Relaxed structures: FePt2Ni9

Biaxial strain was applied to FePt2Ni9 in the (110) plane. Positive strain is tensile. The atoms and the rest of the lattice relaxed, so that the only stress is the imposed one.

FePt2Ni9 (P4/mmm), +1% biaxial strain in the (110) plane, spin-polarized, relaxed in PBEsol (VASP):
{"group": "Cmmm", "cell": {"a": 5.007, "b": 5.093, "c": 10.778}, "sites": [["Fe", "2a", 0, 0, 0], ["Ni", "2b", 0, 0.5, 0], ["Ni", "4f", 0.25, 0.25, 0.5], ["Ni", "4l", 0, 0.5, 0.3266], ["Ni", "8m", 0.25, 0.25, 0.1577], ["Pt", "4k", 0, 0, 0.3313]]}

FePt2Ni9 (P4/mmm), +2% biaxial strain in the (110) plane, spin-polarized, relaxed in PBEsol (VASP):
{"group": "Cmmm", "cell": {"a": 4.976, "b": 5.143, "c": 10.885}, "sites": [["Fe", "2a", 0, 0, 0], ["Ni", "2b", 0, 0.5, 0], ["Ni", "4f", 0.25, 0.25, 0.5], ["Ni", "4l", 0, 0.5, 0.3263], ["Ni", "8m", 0.25, 0.25, 0.1578], ["Pt", "4k", 0, 0, 0.3316]]}

FePt2Ni9 (P4/mmm), +3% biaxial strain in the (110) plane, spin-polarized, relaxed in PBEsol (VASP):
{"group": "Cmmm", "cell": {"a": 4.947, "b": 5.194, "c": 10.992}, "sites": [["Fe", "2a", 0, 0, 0], ["Ni", "2b", 0, 0.5, 0], ["Ni", "4f", 0.25, 0.25, 0.5], ["Ni", "4l", 0, 0.5, 0.326], ["Ni", "8m", 0.25, 0.25, 0.158], ["Pt", "4k", 0, 0, 0.3319]]}

FePt2Ni9 (P4/mmm), +3% biaxial strain in the (110) plane, other dimensions held, spin-polarized, relaxed in PBEsol (VASP):
{"group": "Cmmm", "cell": {"a": 5.043, "b": 5.194, "c": 10.992}, "sites": [["Fe", "2a", 0, 0, 0], ["Ni", "2b", 0, 0.5, 0], ["Ni", "4f", 0.25, 0.25, 0.5], ["Ni", "4l", 0, 0.5, 0.3264], ["Ni", "8m", 0.25, 0.25, 0.1582], ["Pt", "4k", 0, 0, 0.3319]]}
